Relaxed structures: WNbAlN3

The Nb and W atoms of WNbAlN3 were arranged in different patterns on the sites that they share. All patterns used one cell of 12 atoms with 4 of these sites, and the atoms and the lattice relaxed.

WNbAlN3 (P-6), relaxed in PBE (VASP):
{"group": "P-6", "cell": {"a": 5.063, "c": 2.936}, "sites": [["Al", "1a", 0, 0, 0], ["N", "3j", 0.3665, 0.0078, 0], ["Nb", "1d", "1/3", "2/3", 0.5], ["W", "1f", "2/3", "1/3", 0.5]]}
